Monoclinic SnGe4Se6 from first principles

This crystal was built from Sn5Se6 (C2/m) by replacing 80% of the Sn by Ge in an ordered pattern.

Method
Structure relaxed by r2SCAN in our DFT code. Relaxed separately: PBEsol (our DFT code), the machine-learned potential MACE-MPA-0 and the hybrid HSE06 (our DFT code).

Computing times, on virtual CPUs of a shared AMD EPYC server
Method | k-points | One run
r2SCAN (our DFT code) | 6×6×5 | 2.3 min on 1 CPU
PBEsol (our DFT code) | 6×6×5 | 84 s on 1 CPU
HSE06 (our DFT code) | 6×6×5 | 73 s on 12 CPUs
MACE-MPA-0 | n/a | under 1 s on 1 CPU
One run is the wall time to compute the 11-atom cell from scratch, at fixed geometry with those k-points, plus any analysis of its bands, orbitals and charges, which differs between methods.

HSE06 tends to make a metal's bands too wide and its moments too large, so a GGA is often nearer to measurement. The density of states is a broadened average over interpolated bands, and can be 20% or more from the value at the Fermi level itself.

Properties
Property | Method and value
Formation energy (eV/atom) | r2SCAN gives −0.211, PBEsol gives −0.264, MACE-MPA-0 gives −0.264, HSE06 gives −0.207
Volume per atom (Å³) | r2SCAN gives 24.65, PBEsol gives 22.93, MACE-MPA-0 gives 25.38, HSE06 gives 25.35
Bulk modulus (GPa) | PBEsol gives 44
Density of states within 0.4 eV of E_F (states/eV per atom) | r2SCAN gives 0.25, PBEsol gives 0.35
Shear modulus (GPa) | PBEsol gives 26
Debye temperature from elasticity (K) | PBEsol gives 245

It has no band gap in r2SCAN. GAM in the program VASP disagrees on the volume per atom, giving 29.97 Å³.

Stability
At 0 K, r2SCAN finds it unstable, with imaginary vibration at the zone centre (down to 65i cm⁻¹), though PBEsol finds no imaginary vibration at the zone centre. Its r2SCAN energy of mixing from Sn5Se6 and Ge5Se6 in the C2/m structure is −13 meV/atom.

Structure
The crystal is monoclinic (C2/m). Its primitive cell in POSCAR format:
SnGe4Se6
1.0
3.4534 -5.9562 0.0328
3.4534 5.9562 0.0328
-2.1904 0 6.5697
Se Sn Ge
6 1 4
Direct
0.2309 0.2309 0.7336
0.7691 0.7691 0.2663
0.0658 0.4009 0.2348
0.9342 0.5991 0.7652
0.5991 0.9342 0.7652
0.4009 0.0658 0.2348
0 0 0
0.6818 0.3182 0
0.3182 0.6818 0
0.8486 0.1514 0.5
0.1514 0.8486 0.5